Relaxed structures: HfZrV2Si4

Hydrostatic pressure was applied to HfZrV2Si4. The atoms and the lattice relaxed at each pressure.

HfZrV2Si4 (Pmm2), at 2.5 GPa, relaxed in r2SCAN (VASP):
{"group": "Pmm2", "cell": {"a": 3.536, "b": 7.281, "c": 4.776}, "sites": [["Hf", "1d", 0.5, 0.5, 0.4594], ["Si", "2g", 0, 0.2353, 0.6253], ["Si", "2h", 0.5, 0.2668, 0.9752], ["V", "1b", 0, 0.5, 0.9688], ["V", "1c", 0.5, 0, 0.6344], ["Zr", "1a", 0, 0, 0.1423]]}

HfZrV2Si4 (Pmm2), at 2.5 GPa, relaxed in PBEsol (VASP):
{"group": "Pmm2", "cell": {"a": 3.534, "b": 7.215, "c": 4.732}, "sites": [["Hf", "1d", 0.5, 0.5, 0.4608], ["Si", "2g", 0, 0.2362, 0.6208], ["Si", "2h", 0.5, 0.2654, 0.9803], ["V", "1b", 0, 0.5, 0.9717], ["V", "1c", 0.5, 0, 0.6307], ["Zr", "1a", 0, 0, 0.1406]]}

HfZrV2Si4 (Pmm2), at 5 GPa, relaxed in r2SCAN (VASP):
{"group": "Pmm2", "cell": {"a": 3.525, "b": 7.24, "c": 4.744}, "sites": [["Hf", "1d", 0.5, 0.5, 0.4603], ["Si", "2g", 0, 0.2356, 0.6244], ["Si", "2h", 0.5, 0.2665, 0.9762], ["V", "1b", 0, 0.5, 0.9706], ["V", "1c", 0.5, 0, 0.6325], ["Zr", "1a", 0, 0, 0.1414]]}

HfZrV2Si4 (Pmm2), at 5 GPa, relaxed in PBEsol (VASP):
{"group": "Pmm2", "cell": {"a": 3.523, "b": 7.176, "c": 4.698}, "sites": [["Hf", "1d", 0.5, 0.5, 0.4617], ["Si", "2g", 0, 0.2364, 0.6199], ["Si", "2h", 0.5, 0.2651, 0.9812], ["V", "1b", 0, 0.5, 0.9735], ["V", "1c", 0.5, 0, 0.6288], ["Zr", "1a", 0, 0, 0.1397]]}

HfZrV2Si4 (Pmm2), at 10 GPa, relaxed in r2SCAN (VASP):
{"group": "Pmm2", "cell": {"a": 3.507, "b": 7.16, "c": 4.685}, "sites": [["Hf", "1d", 0.5, 0.5, 0.4619], ["Si", "2g", 0, 0.2361, 0.6227], ["Si", "2h", 0.5, 0.266, 0.9779], ["V", "1b", 0, 0.5, 0.9742], ["V", "1c", 0.5, 0, 0.6287], ["Zr", "1a", 0, 0, 0.1399]]}

HfZrV2Si4 (Pmm2), at 10 GPa, relaxed in PBEsol (VASP):
{"group": "Pmm2", "cell": {"a": 3.502, "b": 7.109, "c": 4.639}, "sites": [["Hf", "1d", 0.5, 0.5, 0.4635], ["Si", "2g", 0, 0.2368, 0.6184], ["Si", "2h", 0.5, 0.2647, 0.9828], ["V", "1b", 0, 0.5, 0.9765], ["V", "1c", 0.5, 0, 0.6256], ["Zr", "1a", 0, 0, 0.1381]]}
